Monoclinic Ba3SrCa4Si4 from first principles

This crystal was modelled from BaCaSn (Pnma) by replacing 25% of the Ba by Sr in an ordered pattern, then replacing Sn by Si.

The geometry is from r2SCAN (VASP, 520 eV cutoff) under symmetry constraints. Single-point runs followed with the hybrid HSE06 (VASP). Values from PBEsol (GPAW) and the machine-learned potential PET-OMat-S follow a separate relaxation.

Computing times, on virtual CPUs of a shared AMD EPYC server
Method | k-points | One run
r2SCAN (VASP) | 3×5×3 | not given
r2SCAN (GPAW) | 3×5×3 | 9.8 min on 8 CPUs
PBEsol (GPAW) | 3×5×3 | 3.5 min on 2 CPUs
HSE06 (VASP) | 2×3×2 | not given
HSEsol (VASP) | 2×3×2 | not given
PET-OMat-S | n/a | under 1 s on 1 CPU
One run is the wall time to compute the 12-atom cell from scratch, at fixed geometry with those k-points, plus any analysis of its bands, orbitals and charges, which differs between methods.

Property | Method and value
Band gap (eV) | r2SCAN gives 0.46, HSE06 gives 0.73, PBEsol gives 0.13
Formation energy (eV/atom) | r2SCAN gives −0.530, PBEsol gives −0.449, PET-OMat-S gives −0.420
Volume per atom (Å³) | r2SCAN gives 32.45, PBEsol gives 31.35, PET-OMat-S gives 32.46
Bulk modulus (GPa) | PET-OMat-S gives 32
Harmonic-mean electron mass (m_e) | r2SCAN gives 0.276
Harmonic-mean hole mass (m_e) | r2SCAN gives 0.56

In r2SCAN the gap is direct; the valence edge is mainly Si p. In GPAW, r2SCAN gives a harmonic-mean hole mass of 0.63 m_e.

At 0 K, PET-OMat-S finds no imaginary vibration in a supercell of 48 atoms.

The crystal is monoclinic (Pm). Its primitive cell in POSCAR format:
Ba3SrCa4Si4
1.0
8.4485 0 0.0002
0 5.0423 0
0.0003 0 9.14
Ca Si Sr Ba
4 4 1 3
Direct
0.6389 0.25 0.0728
0.3569 0.75 0.9231
0.8555 0.75 0.5763
0.1471 0.25 0.4257
0.777 0.25 0.3975
0.2251 0.75 0.6067
0.7163 0.75 0.8901
0.2769 0.25 0.1052
0.5286 0.25 0.6797
0.4781 0.75 0.3252
0.9739 0.75 0.1781
0.0258 0.25 0.8197